Relaxed structures: VIr3

The amount of Fe in VIr3 was varied, by putting it in place of one Ir atom in cells of 32, 16 and 8 atoms. In each cell the atoms and the lattice relaxed.

VIr3 (Pm-3m), relaxed in vdW-DF (SIESTA):
{"group": "Pm-3m", "cell": {"a": 3.877}, "sites": [["Ir", "3c", 0, 0.5, 0.5], ["V", "1a", 0, 0, 0]]}

Fe substituting for Ir in VIr3 (Pm-3m), 4.17% Fe, relaxed in r2SCAN (our DFT code):
{"group": "P4/mmm", "cell": {"a": 7.603, "c": 7.588}, "sites": [["Fe", "1a", 0, 0, 0], ["Ir", "1b", 0, 0, 0.5], ["Ir", "1c", 0.5, 0.5, 0], ["Ir", "1d", 0.5, 0.5, 0.5], ["Ir", "2e", 0, 0.5, 0.5], ["Ir", "2f", 0, 0.5, 0], ["Ir", "8s", 0, 0.2477, 0.2459], ["Ir", "8t", 0.2498, 0.5, 0.2509], ["V", "4j", 0.2455, 0.2455, 0], ["V", "4k", 0.2509, 0.2509, 0.5]]}

Fe substituting for Ir in VIr3 (Pm-3m), 4.17% Fe, relaxed in PBEsol (our DFT code):
{"group": "P4/mmm", "cell": {"a": 7.571, "c": 7.56}, "sites": [["Fe", "1a", 0, 0, 0], ["Ir", "1b", 0, 0, 0.5], ["Ir", "1c", 0.5, 0.5, 0], ["Ir", "1d", 0.5, 0.5, 0.5], ["Ir", "2e", 0, 0.5, 0.5], ["Ir", "2f", 0, 0.5, 0], ["Ir", "8s", 0, 0.2477, 0.246], ["Ir", "8t", 0.2498, 0.5, 0.2508], ["V", "4j", 0.2456, 0.2456, 0], ["V", "4k", 0.2508, 0.2508, 0.5]]}

Fe substituting for Ir in VIr3 (Pm-3m), 4.17% Fe, relaxed in HSE06 (our DFT code):
{"group": "P4/mmm", "cell": {"a": 7.567, "c": 7.548}, "sites": [["Fe", "1a", 0, 0, 0], ["Ir", "1b", 0, 0, 0.5], ["Ir", "1c", 0.5, 0.5, 0], ["Ir", "1d", 0.5, 0.5, 0.5], ["Ir", "2e", 0, 0.5, 0.5], ["Ir", "2f", 0, 0.5, 0], ["Ir", "8s", 0, 0.2481, 0.2458], ["Ir", "8t", 0.2499, 0.5, 0.2509], ["V", "4j", 0.2453, 0.2453, 0], ["V", "4k", 0.2511, 0.2511, 0.5]]}

Fe substituting for Ir in VIr3 (Pm-3m), 8.33% Fe, spin-polarized, relaxed in r2SCAN (our DFT code):
{"group": "I4/mmm", "cell": {"a": 7.634, "c": 7.52}, "sites": [["Fe", "2a", 0, 0, 0], ["Ir", "2b", 0, 0, 0.5], ["Ir", "4c", 0, 0.5, 0], ["Ir", "16n", 0, 0.2484, 0.2462], ["V", "8h", 0.2499, 0.2499, 0.5]]}

Fe substituting for Ir in VIr3 (Pm-3m), 8.33% Fe, spin-polarized, relaxed in PBEsol (our DFT code):
{"group": "I4/mmm", "cell": {"a": 7.568, "c": 7.512}, "sites": [["Fe", "2a", 0, 0, 0], ["Ir", "2b", 0, 0, 0.5], ["Ir", "4c", 0, 0.5, 0], ["Ir", "16n", 0, 0.2478, 0.2452], ["V", "8h", 0.2461, 0.2461, 0]]}

Fe substituting for Ir in VIr3 (Pm-3m), 16.7% Fe, spin-polarized, relaxed in r2SCAN (our DFT code) (doubtful):
{"group": "I4/mmm", "cell": {"a": 5.412, "c": 7.468}, "sites": [["Fe", "2b", 0, 0, 0.5], ["Ir", "2a", 0, 0, 0], ["Ir", "8f", 0.25, 0.25, 0.25], ["V", "4c", 0, 0.5, 0]]}

Fe substituting for Ir in VIr3 (Pm-3m), 16.7% Fe, spin-polarized, relaxed in PBEsol (our DFT code):
{"group": "I4/mmm", "cell": {"a": 5.34, "c": 7.439}, "sites": [["Fe", "2b", 0, 0, 0.5], ["Ir", "2a", 0, 0, 0], ["Ir", "8f", 0.25, 0.25, 0.25], ["V", "4c", 0, 0.5, 0]]}

Fe substituting for Ir in VIr3 (Pm-3m), 16.7% Fe, spin-polarized, relaxed in vdW-DF (SIESTA) (doubtful):
{"group": "I4/mmm", "cell": {"a": 5.492, "c": 7.568}, "sites": [["Fe", "2b", 0, 0, 0.5], ["Ir", "2a", 0, 0, 0], ["Ir", "8f", 0.25, 0.25, 0.25], ["V", "4c", 0, 0.5, 0]]}
